Relaxed structures: Pd2Ni2GeSi3

Biaxial strain was applied to Pd2Ni2GeSi3 in the (010) plane. Positive strain is tensile. Indices refer to the conventional cell of the ordered crystal (Pm). The atoms and the rest of the lattice relaxed, so that the only stress is the imposed one.

Pd2Ni2GeSi3 (Pm), -1.2% biaxial strain in the (010) plane, relaxed in PBE:
{"group": "Pm", "cell": {"a": 5.5, "b": 3.45, "c": 5.916, "beta": 90.22}, "sites": [["Ge", "1b", 0.315, 0.5, 0.9212], ["Ni", "1a", 0.9964, 0, 0.8043], ["Ni", "1b", 0.4989, 0.5, 0.3091], ["Pd", "1a", 0.5182, 0, 0.6775], ["Pd", "1b", 0.9858, 0.5, 0.1931], ["Si", "1a", 0.1834, 0, 0.4272], ["Si", "1a", 0.6725, 0, 0.0847], ["Si", "1b", 0.8299, 0.5, 0.5829]]}

Pd2Ni2GeSi3 (Pm), -2.4% biaxial strain in the (010) plane, relaxed in PBE:
{"group": "Pm", "cell": {"a": 5.434, "b": 3.508, "c": 5.844, "beta": 90.22}, "sites": [["Ge", "1b", 0.3165, 0.5, 0.9173], ["Ni", "1a", 0.9979, 0, 0.8051], ["Ni", "1b", 0.4976, 0.5, 0.3096], ["Pd", "1a", 0.5185, 0, 0.677], ["Pd", "1b", 0.9853, 0.5, 0.1924], ["Si", "1a", 0.1817, 0, 0.4234], ["Si", "1a", 0.6718, 0, 0.0886], ["Si", "1b", 0.8306, 0.5, 0.5868]]}

Pd2Ni2GeSi3 (Pm), -3.6% biaxial strain in the (010) plane, relaxed in PBE:
{"group": "Pm", "cell": {"a": 5.367, "b": 3.567, "c": 5.773, "beta": 90.22}, "sites": [["Ge", "1b", 0.3182, 0.5, 0.913], ["Ni", "1a", 0.9995, 0, 0.8058], ["Ni", "1b", 0.4963, 0.5, 0.3101], ["Pd", "1a", 0.5189, 0, 0.6763], ["Pd", "1b", 0.9848, 0.5, 0.1918], ["Si", "1a", 0.1798, 0, 0.4192], ["Si", "1a", 0.6709, 0, 0.0928], ["Si", "1b", 0.8316, 0.5, 0.5909]]}

Pd2Ni2GeSi3 (Pm), -3.6% biaxial strain in the (010) plane, other dimensions held, relaxed in PBE:
{"group": "Pm", "cell": {"a": 5.367, "b": 3.38, "c": 5.773, "beta": 90.22}, "sites": [["Ge", "1b", 0.3177, 0.5, 0.92], ["Ni", "1a", 0.0004, 0, 0.808], ["Ni", "1b", 0.4945, 0.5, 0.3114], ["Pd", "1a", 0.5213, 0, 0.6752], ["Pd", "1b", 0.9825, 0.5, 0.1893], ["Si", "1a", 0.1809, 0, 0.426], ["Si", "1a", 0.6676, 0, 0.0859], ["Si", "1b", 0.8351, 0.5, 0.5843]]}
